Relaxed structures: InAlP2

In InAlP2, every Al atom was replaced by B, Ga or Au. Each began in the structure of InAlP2, and the atoms and the lattice relaxed within its symmetry.

InGaP2 (P-4m2), held on the lattice of InAlP2, relaxed in PBE (VASP):
{"group": "P-4m2", "cell": {"a": 4.043, "c": 5.73}, "sites": [["Ga", "1c", 0.5, 0.5, 0.5], ["In", "1a", 0, 0, 0], ["P", "2g", 0, 0.5, 0.2708]]}
